Relaxed structures: In2Ge2O7

In In2Ge2O7, a fraction x of the Ge atoms was replaced by Si. Every composition used one cell of 22 atoms with 4 of these sites, and the atoms and the lattice relaxed.

In2Si2O7 (Fd-3m), relaxed in PBE:
{"group": "Fd-3m", "origin": 2, "cell": {"a": 9.538}, "sites": [["In", "16c", 0, 0, 0], ["O", "8a", 0.125, 0.125, 0.125], ["O", "48f", 0.0711, 0.375, 0.875], ["Si", "16d", 0, 0, 0.5]]}
